Relaxed structures: BaHgPb

Biaxial strain was applied to BaHgPb in the (001) plane. Positive strain is tensile. Indices refer to the conventional cell of the ordered crystal (C2/m). The atoms and the rest of the lattice relaxed, so that the only stress is the imposed one.

BaHgPb (C2/m), relaxed in r2SCAN (VASP):
{"group": "C2/m", "cell": {"a": 12.217, "b": 5.328, "c": 8.548, "beta": 133.87}, "sites": [["Ba", "4i", 0.0408, 0.5, 0.2961], ["Hg", "4i", 0.1606, 0, 0.7073], ["Pb", "4i", 0.1626, 0, 0.0935]]}

BaHgPb (C2/m), relaxed in PBE (CP2K):
{"group": "C2/m", "cell": {"a": 12.358, "b": 5.403, "c": 8.653, "beta": 133.68}, "sites": [["Ba", "4i", 0.0426, 0.5, 0.2982], ["Hg", "4i", 0.1609, 0, 0.7057], ["Pb", "4i", 0.1628, 0, 0.0917]]}

BaHgPb (C2/m), +1.5% biaxial strain in the (001) plane, relaxed in r2SCAN (VASP):
{"group": "C2/m", "cell": {"a": 12.234, "b": 5.408, "c": 8.606, "beta": 133.93}, "sites": [["Ba", "4i", 0.0383, 0.5, 0.7831], ["Hg", "4i", 0.161, 0, 0.6139], ["Pb", "4i", 0.1624, 0, 0.2299]]}

BaHgPb (C2/m), +1.5% biaxial strain in the (001) plane, relaxed in PBEsol (VASP):
{"group": "C2/m", "cell": {"a": 12.069, "b": 5.325, "c": 8.463, "beta": 134.02}, "sites": [["Ba", "4i", 0.0424, 0.5, 0.7864], ["Hg", "4i", 0.1611, 0, 0.6142], ["Pb", "4i", 0.1632, 0, 0.2354]]}

BaHgPb (C2/m), +1.5% biaxial strain in the (001) plane, relaxed in PBE (CP2K):
{"group": "C2/m", "cell": {"a": 12.413, "b": 5.484, "c": 8.703, "beta": 133.91}, "sites": [["Ba", "4i", 0.0402, 0.5, 0.7851], ["Hg", "4i", 0.1612, 0, 0.6153], ["Pb", "4i", 0.1627, 0, 0.2317]]}

BaHgPb (C2/m), +3% biaxial strain in the (001) plane, relaxed in r2SCAN (VASP):
{"group": "C2/m", "cell": {"a": 12.148, "b": 5.488, "c": 8.664, "beta": 133.44}, "sites": [["Ba", "4i", 0.0359, 0.5, 0.7809], ["Hg", "4i", 0.1612, 0, 0.6141], ["Pb", "4i", 0.1622, 0, 0.2284]]}

BaHgPb (C2/m), +3% biaxial strain in the (001) plane, relaxed in PBEsol (VASP):
{"group": "C2/m", "cell": {"a": 11.976, "b": 5.404, "c": 8.517, "beta": 133.51}, "sites": [["Ba", "4i", 0.0401, 0.5, 0.7844], ["Hg", "4i", 0.1616, 0, 0.6146], ["Pb", "4i", 0.163, 0, 0.2342]]}

BaHgPb (C2/m), +3% biaxial strain in the (001) plane, relaxed in PBE (CP2K):
{"group": "C2/m", "cell": {"a": 12.316, "b": 5.565, "c": 8.758, "beta": 133.41}, "sites": [["Ba", "4i", 0.0376, 0.5, 0.7829], ["Hg", "4i", 0.1616, 0, 0.6151], ["Pb", "4i", 0.1625, 0, 0.2296]]}

BaHgPb (C2/m), +4.5% biaxial strain in the (001) plane, relaxed in r2SCAN (VASP):
{"group": "C2/m", "cell": {"a": 12.067, "b": 5.568, "c": 8.729, "beta": 133.01}, "sites": [["Ba", "4i", 0.0334, 0.5, 0.7784], ["Hg", "4i", 0.1616, 0, 0.6152], ["Pb", "4i", 0.1618, 0, 0.2269]]}

BaHgPb (C2/m), +4.5% biaxial strain in the (001) plane, relaxed in PBEsol (VASP):
{"group": "C2/m", "cell": {"a": 11.888, "b": 5.483, "c": 8.581, "beta": 133.08}, "sites": [["Ba", "4i", 0.0382, 0.5, 0.7824], ["Hg", "4i", 0.1621, 0, 0.6153], ["Pb", "4i", 0.1624, 0, 0.2332]]}

BaHgPb (C2/m), +4.5% biaxial strain in the (001) plane, relaxed in PBE (CP2K):
{"group": "C2/m", "cell": {"a": 12.229, "b": 5.646, "c": 8.821, "beta": 132.95}, "sites": [["Ba", "4i", 0.0351, 0.5, 0.7805], ["Hg", "4i", 0.162, 0, 0.6151], ["Pb", "4i", 0.1621, 0, 0.2277]]}

BaHgPb (C2/m), +4.5% biaxial strain in the (001) plane, other dimensions held, relaxed in r2SCAN (VASP):
{"group": "C2/m", "cell": {"a": 12.331, "b": 5.568, "c": 8.734, "beta": 133.08}, "sites": [["Ba", "4i", 0.0316, 0.5, 0.7772], ["Hg", "4i", 0.16, 0, 0.6103], ["Pb", "4i", 0.1622, 0, 0.2246]]}

BaHgPb (C2/m), +4.5% biaxial strain in the (001) plane, other dimensions held, relaxed in PBEsol (VASP):
{"group": "C2/m", "cell": {"a": 12.174, "b": 5.483, "c": 8.594, "beta": 133.2}, "sites": [["Ba", "4i", 0.0355, 0.5, 0.7803], ["Hg", "4i", 0.1601, 0, 0.6104], ["Pb", "4i", 0.1634, 0, 0.231]]}

BaHgPb (C2/m), +4.5% biaxial strain in the (001) plane, other dimensions held, relaxed in PBE (CP2K):
{"group": "C2/m", "cell": {"a": 12.526, "b": 5.646, "c": 8.844, "beta": 133.14}, "sites": [["Ba", "4i", 0.0326, 0.5, 0.7789], ["Hg", "4i", 0.1602, 0, 0.6102], ["Pb", "4i", 0.1627, 0, 0.2249]]}
